Relaxed structures: GaSbSeTe2

A uniaxial stress strained GaSbSeTe2 along [001]. Positive strain is tensile. Indices refer to the conventional cell of the ordered crystal (Imm2). The atoms and the rest of the lattice relaxed, so that the only stress is the imposed one.

GaSbSeTe2 (Imm2), +0.5% uniaxial strain along [001], relaxed in PBEsol (VASP):
{"group": "Imm2", "cell": {"a": 4.119, "b": 5.99, "c": 21.537}, "sites": [["Ga", "2b", 0, 0.5, 0.1007], ["Ga", "2b", 0, 0.5, 0.2993], ["Sb", "2b", 0, 0.5, 0.7008], ["Sb", "2b", 0, 0.5, 0.8955], ["Se", "2a", 0, 0, 0.3057], ["Se", "2b", 0, 0.5, 0.503], ["Te", "2a", 0, 0, 0.1023], ["Te", "2a", 0, 0, 0.5057], ["Te", "2a", 0, 0, 0.6994], ["Te", "2a", 0, 0, 0.8876]]}

GaSbSeTe2 (Imm2), +1% uniaxial strain along [001], relaxed in PBEsol (VASP):
{"group": "Imm2", "cell": {"a": 4.107, "b": 5.989, "c": 21.644}, "sites": [["Ga", "2b", 0, 0.5, 0.1007], ["Ga", "2b", 0, 0.5, 0.2992], ["Sb", "2b", 0, 0.5, 0.7007], ["Sb", "2b", 0, 0.5, 0.8955], ["Se", "2a", 0, 0, 0.3059], ["Se", "2b", 0, 0.5, 0.5032], ["Te", "2a", 0, 0, 0.1023], ["Te", "2a", 0, 0, 0.5058], ["Te", "2a", 0, 0, 0.6994], ["Te", "2a", 0, 0, 0.8874]]}

GaSbSeTe2 (Imm2), +1.5% uniaxial strain along [001], relaxed in PBEsol (VASP):
{"group": "Imm2", "cell": {"a": 4.095, "b": 5.988, "c": 21.751}, "sites": [["Ga", "2b", 0, 0.5, 0.1006], ["Ga", "2b", 0, 0.5, 0.2991], ["Sb", "2b", 0, 0.5, 0.7005], ["Sb", "2b", 0, 0.5, 0.8955], ["Se", "2a", 0, 0, 0.306], ["Se", "2b", 0, 0.5, 0.5035], ["Te", "2a", 0, 0, 0.1023], ["Te", "2a", 0, 0, 0.506], ["Te", "2a", 0, 0, 0.6993], ["Te", "2a", 0, 0, 0.8871]]}

GaSbSeTe2 (Imm2), +1.5% uniaxial strain along [001], other dimensions held, relaxed in PBEsol (VASP):
{"group": "Imm2", "cell": {"a": 4.132, "b": 5.99, "c": 21.751}, "sites": [["Ga", "2b", 0, 0.5, 0.1004], ["Ga", "2b", 0, 0.5, 0.2993], ["Sb", "2b", 0, 0.5, 0.7004], ["Sb", "2b", 0, 0.5, 0.8954], ["Se", "2a", 0, 0, 0.3063], ["Se", "2b", 0, 0.5, 0.5039], ["Te", "2a", 0, 0, 0.1025], ["Te", "2a", 0, 0, 0.5058], ["Te", "2a", 0, 0, 0.6991], ["Te", "2a", 0, 0, 0.887]]}
